Relaxed structures: Mg3PtAu2

Films of Mg3PtAu2 were cut with (110) or (101) faces. Each has the bulk's composition, and bare surfaces. Indices refer to the conventional cell of the ordered crystal (P4/mmm). On the cubic axes of the simpler crystal in which Pt and Au aren't told apart, (110) is of the type {110} and (101) is of the type {310}. The in-plane lattice was held at the bulk's, and all atoms relaxed.

The (110) surface of Mg3PtAu2 (P4/mmm), 11.2 Å film, relaxed in r2SCAN:
30
Lattice="9.9108 0 0 0 4.5102 0 0 0 21.982" pbc="T T F"
Mg 0 2.255 6.429
Mg 3.448 2.255 6.4
Mg 6.463 2.255 6.4
Au 1.791 0 6.578
Au 8.12 0 6.578
Pt 4.955 0 6.699
Mg 0 0 8.699
Au 1.716 2.255 8.706
Au 8.195 2.255 8.706
Mg 3.403 0 8.79
Mg 6.508 0 8.79
Pt 4.955 2.255 8.779
Au 1.664 0 10.991
Pt 4.955 0 10.991
Au 8.247 0 10.991
Mg 0 2.255 10.991
Mg 3.393 2.255 10.991
Mg 6.518 2.255 10.991
Mg 3.403 0 13.192
Mg 6.508 0 13.192
Pt 4.955 2.255 13.203
Mg 0 0 13.283
Au 1.716 2.255 13.276
Au 8.195 2.255 13.276
Pt 4.955 0 15.283
Au 1.791 0 15.404
Au 8.12 0 15.404
Mg 0 2.255 15.553
Mg 3.448 2.255 15.582
Mg 6.463 2.255 15.582

The (110) surface of Mg3PtAu2 (P4/mmm), 11.2 Å film, relaxed in PBEsol:
30
Lattice="9.8899 0 0 0 4.4909 0 0 0 21.982" pbc="T T F"
Mg 0 2.245 6.427
Mg 3.437 2.245 6.401
Mg 6.453 2.245 6.401
Au 1.795 0 6.604
Au 8.095 0 6.604
Pt 4.945 0 6.726
Mg 0 0 8.707
Au 1.712 2.245 8.703
Au 8.178 2.245 8.703
Mg 3.387 0 8.807
Mg 6.503 0 8.807
Pt 4.945 2.245 8.781
Au 1.653 0 10.991
Pt 4.945 0 10.991
Au 8.237 0 10.991
Mg 0 2.245 10.991
Mg 3.377 2.245 10.991
Mg 6.513 2.245 10.991
Mg 3.387 0 13.175
Mg 6.503 0 13.175
Pt 4.945 2.245 13.201
Mg 0 0 13.275
Au 1.712 2.245 13.279
Au 8.178 2.245 13.279
Pt 4.945 0 15.256
Au 1.795 0 15.378
Au 8.095 0 15.378
Mg 0 2.245 15.555
Mg 3.437 2.245 15.581
Mg 6.453 2.245 15.581
